Relaxed structures: Li2Ga2Se3S

Films of Li2Ga2Se3S with (010) faces were cut to different thicknesses. Each has the bulk's composition, and bare surfaces. Indices refer to the conventional cell of the ordered crystal (Cm). On the hexagonal axes of the simpler crystal in which Se and S aren't told apart, (010) is of the type {11-20}. The in-plane lattice was held at the bulk's, and all atoms relaxed.

The (010) surface of Li2Ga2Se3S (Cm), 3.9 Å film, relaxed in PBEsol (GPAW):
16
Lattice="6.8105 -0.0012 0 -2.2817 13.238 0 0 0 14.9697" pbc="T T F"
Se 3.779 2.792 6.111
Se -0.737 9.293 6.059
Se 3.497 12.547 6.407
S 1.248 5.892 6.796
Ga -1.375 11.271 7.001
Ga 3.122 4.667 7.233
Li 2.023 1.565 7.353
Li 4.286 8.231 7.397
Li 5.427 1.612 7.573
Li 0.882 8.184 7.617
Ga 1.981 11.286 7.736
Ga -0.234 4.652 7.968
S 0.107 12.511 8.173
Se 4.638 5.928 8.563
Se 0.404 2.674 8.911
Se 2.638 9.411 8.858

The (010) surface of Li2Ga2Se3S (Cm), 5.9 Å film, relaxed in PBEsol (GPAW):
24
Lattice="6.8105 -0.0012 0 -2.2817 13.238 0 0 0 16.9394" pbc="T T F"
Se 3.424 2.547 6.06
Se -1.057 9.195 6.082
Se 3.325 12.468 6.456
Li 5.746 1.823 6.584
S 1.091 5.819 6.565
Li 1.212 8.299 6.614
Ga 2.979 4.619 6.848
Ga -1.474 11.275 6.869
Li 2.603 1.753 8.47
Se 0.249 2.601 8.47
Ga 0.075 4.923 8.47
Se 4.496 5.812 8.47
Li 4.885 8.507 8.47
Se 2.494 9.204 8.47
Ga 2.274 11.523 8.47
S -0.041 12.355 8.47
Ga 2.979 4.619 10.091
Ga -1.474 11.275 10.07
Li 1.212 8.299 10.326
Li 5.746 1.823 10.356
S 1.091 5.819 10.374
Se 3.325 12.468 10.484
Se 3.424 2.547 10.879
Se -1.057 9.195 10.857

The (010) surface of Li2Ga2Se3S (Cm), 7.9 Å film, relaxed in PBEsol (GPAW):
32
Lattice="6.8105 -0.0012 0 -2.2817 13.238 0 0 0 18.9091" pbc="T T F"
Se 3.391 2.62 5.916
Se -1.059 9.278 5.877
Se 3.383 12.462 6.521
Li 5.578 1.819 6.769
S 1.162 5.795 6.763
Li 1.032 8.277 6.788
Ga -1.4 11.256 6.92
Ga 3.075 4.586 6.989
Li 2.438 1.731 8.144
Li 4.705 8.483 8.077
Ga 2.245 11.454 8.388
S 0.008 12.399 8.414
Ga 0.061 4.828 8.518
Se 4.555 5.858 8.48
Se 2.381 9.152 8.614
Se 0.129 2.517 8.66
Se -1.012 9.136 10.249
Se 3.522 2.533 10.295
Ga -1.08 11.447 10.391
Se 3.415 12.477 10.429
Ga 3.386 4.835 10.521
S 1.149 5.78 10.495
Li 5.846 1.864 10.832
Li 1.297 8.35 10.766
Ga 1.934 11.205 11.92
Ga -0.259 4.637 11.989
Li 2.173 1.658 12.122
Li 4.437 8.438 12.14
S 0.021 12.414 12.146
Se 4.524 5.843 12.388
Se 0.082 2.659 13.032
Se 2.251 9.239 12.993

The (010) surface of Li2Ga2Se3S (Cm), 9.8 Å film, relaxed in PBEsol (GPAW):
40
Lattice="6.8105 -0.0012 0 -2.2817 13.238 0 0 0 20.8788" pbc="T T F"
Se 3.338 2.63 5.886
Se -1.111 9.314 5.913
Li 5.599 1.861 6.488
Li 1.064 8.318 6.534
Se 3.364 12.494 6.572
S 1.139 5.842 6.74
Ga 3.019 4.603 6.942
Ga -1.437 11.283 6.977
Li 2.478 1.718 8.189
Li 4.75 8.483 8.175
Se 0.127 2.5 8.376
Se 2.374 9.11 8.383
Ga 2.262 11.414 8.449
Ga 0.071 4.803 8.501
Se 4.541 5.814 8.494
S 0.002 12.359 8.536
Li 5.788 1.872 10.439
Se 3.395 2.47 10.439
Ga 3.329 4.78 10.439
S 1.126 5.763 10.439
Li 1.261 8.345 10.439
Se -1.111 9.095 10.439
Ga -1.123 11.406 10.439
Se 3.383 12.465 10.439
S 0.002 12.359 12.343
Ga 0.071 4.803 12.378
Se 4.541 5.814 12.385
Ga 2.262 11.414 12.429
Se 0.127 2.5 12.503
Se 2.374 9.11 12.495
Li 2.478 1.718 12.69
Li 4.75 8.483 12.704
Ga 3.019 4.603 13.936
Ga -1.437 11.283 13.902
S 1.139 5.842 14.139
Li 1.064 8.318 14.345
Se 3.364 12.494 14.306
Li 5.599 1.861 14.39
Se 3.338 2.63 14.993
Se -1.111 9.314 14.966
